Relaxed structures: Y2Sc4InN7

A uniaxial stress strained Y2Sc4InN7 along [100]. Positive strain is tensile. Indices refer to the conventional cell of the ordered crystal (Cm). The atoms and the rest of the lattice relaxed, so that the only stress is the imposed one.

Y2Sc4InN7 (Cm), -0.75% uniaxial strain along [100], relaxed in LDA (VASP):
{"group": "Cm", "cell": {"a": 14.034, "b": 3.249, "c": 7.932, "beta": 112.17}, "sites": [["In", "2a", 0.2824, 0, 0.8549], ["N", "2a", 0.0056, 0, 0.5133], ["N", "2a", 0.0778, 0.5, 0.2203], ["N", "2a", 0.1431, 0, 0.9305], ["N", "2a", 0.2119, 0.5, 0.6323], ["N", "2a", 0.2821, 0, 0.3593], ["N", "2a", 0.3533, 0.5, 0.0735], ["N", "2a", 0.4286, 0, 0.7677], ["Sc", "2a", 0.0732, 0.5, 0.7129], ["Sc", "2a", 0.1465, 0, 0.4329], ["Sc", "2a", 0.2127, 0.5, 0.1449], ["Sc", "2a", 0.3551, 0.5, 0.5715], ["Y", "2a", 0.4284, 0, 0.2908], ["Y", "2a", 0.4993, 0.5, 0.995]]}

Y2Sc4InN7 (Cm), -1.5% uniaxial strain along [100], relaxed in LDA (VASP):
{"group": "Cm", "cell": {"a": 13.928, "b": 3.255, "c": 7.936, "beta": 111.96}, "sites": [["In", "2a", 0.2828, 0, 0.8547], ["N", "2a", 0.0052, 0, 0.5136], ["N", "2a", 0.0777, 0.5, 0.2199], ["N", "2a", 0.1434, 0, 0.9302], ["N", "2a", 0.2115, 0.5, 0.6316], ["N", "2a", 0.282, 0, 0.3595], ["N", "2a", 0.3535, 0.5, 0.0743], ["N", "2a", 0.4282, 0, 0.7681], ["Sc", "2a", 0.0733, 0.5, 0.7127], ["Sc", "2a", 0.1465, 0, 0.433], ["Sc", "2a", 0.2129, 0.5, 0.145], ["Sc", "2a", 0.3553, 0.5, 0.5714], ["Y", "2a", 0.4285, 0, 0.2909], ["Y", "2a", 0.4992, 0.5, 0.9951]]}

Y2Sc4InN7 (Cm), -2.25% uniaxial strain along [100], relaxed in LDA (VASP):
{"group": "Cm", "cell": {"a": 13.822, "b": 3.261, "c": 7.942, "beta": 111.77}, "sites": [["In", "2a", 0.2831, 0, 0.8546], ["N", "2a", 0.0049, 0, 0.5139], ["N", "2a", 0.0776, 0.5, 0.2194], ["N", "2a", 0.1437, 0, 0.9298], ["N", "2a", 0.211, 0.5, 0.6308], ["N", "2a", 0.2819, 0, 0.3596], ["N", "2a", 0.3538, 0.5, 0.0752], ["N", "2a", 0.4278, 0, 0.7685], ["Sc", "2a", 0.0734, 0.5, 0.7127], ["Sc", "2a", 0.1464, 0, 0.433], ["Sc", "2a", 0.213, 0.5, 0.1451], ["Sc", "2a", 0.3554, 0.5, 0.5713], ["Y", "2a", 0.4286, 0, 0.2909], ["Y", "2a", 0.4992, 0.5, 0.9952]]}

Y2Sc4InN7 (Cm), -2.25% uniaxial strain along [100], other dimensions held, relaxed in LDA (VASP):
{"group": "Cm", "cell": {"a": 13.822, "b": 3.243, "c": 7.903, "beta": 111.92}, "sites": [["In", "2a", 0.283, 0, 0.8543], ["N", "2a", 0.0051, 0, 0.5139], ["N", "2a", 0.0777, 0.5, 0.2199], ["N", "2a", 0.1436, 0, 0.9302], ["N", "2a", 0.2113, 0.5, 0.6314], ["N", "2a", 0.2819, 0, 0.3595], ["N", "2a", 0.3536, 0.5, 0.0745], ["N", "2a", 0.4281, 0, 0.7681], ["Sc", "2a", 0.0735, 0.5, 0.7132], ["Sc", "2a", 0.1463, 0, 0.4331], ["Sc", "2a", 0.2129, 0.5, 0.1449], ["Sc", "2a", 0.3553, 0.5, 0.571], ["Y", "2a", 0.4286, 0, 0.2909], ["Y", "2a", 0.4991, 0.5, 0.9951]]}
